Relaxed structures: Ti3C2Ge

A uniaxial stress strained Ti3C2Ge along [1-100]. Positive strain is tensile. Indices refer to the conventional cell of the ordered crystal (P63/mmc). The atoms and the rest of the lattice relaxed, so that the only stress is the imposed one.

Ti3C2Ge (P63/mmc), -1% uniaxial strain along [1-100], relaxed in PBEsol (GPAW):
{"group": "Cmcm", "cell": {"a": 3.073, "b": 5.258, "c": 17.762}, "sites": [["C", "8f", 0, 0.3335, 0.0716], ["Ge", "4c", 0, 0.0021, 0.25], ["Ti", "4a", 0, 0, 0], ["Ti", "8f", 0, 0.3326, 0.6328]]}

Ti3C2Ge (P63/mmc), -2% uniaxial strain along [1-100], relaxed in PBEsol (GPAW):
{"group": "Cmcm", "cell": {"a": 3.079, "b": 5.205, "c": 17.804}, "sites": [["C", "8f", 0, 0.3337, 0.0715], ["Ge", "4c", 0, 0.0044, 0.25], ["Ti", "4a", 0, 0, 0], ["Ti", "8f", 0, 0.3317, 0.6329]]}

Ti3C2Ge (P63/mmc), -3% uniaxial strain along [1-100], relaxed in PBEsol (GPAW):
{"group": "Cmcm", "cell": {"a": 3.086, "b": 5.152, "c": 17.847}, "sites": [["C", "8f", 0, 0.3341, 0.0715], ["Ge", "4c", 0, 0.007, 0.25], ["Ti", "4a", 0, 0, 0], ["Ti", "8f", 0, 0.3306, 0.6329]]}

Ti3C2Ge (P63/mmc), -3% uniaxial strain along [1-100], other dimensions held, relaxed in PBEsol (GPAW):
{"group": "Cmcm", "cell": {"a": 3.066, "b": 5.152, "c": 17.721}, "sites": [["C", "8f", 0, 0.334, 0.0716], ["Ge", "4c", 0, 0.0061, 0.25], ["Ti", "4a", 0, 0, 0], ["Ti", "8f", 0, 0.3309, 0.6334]]}
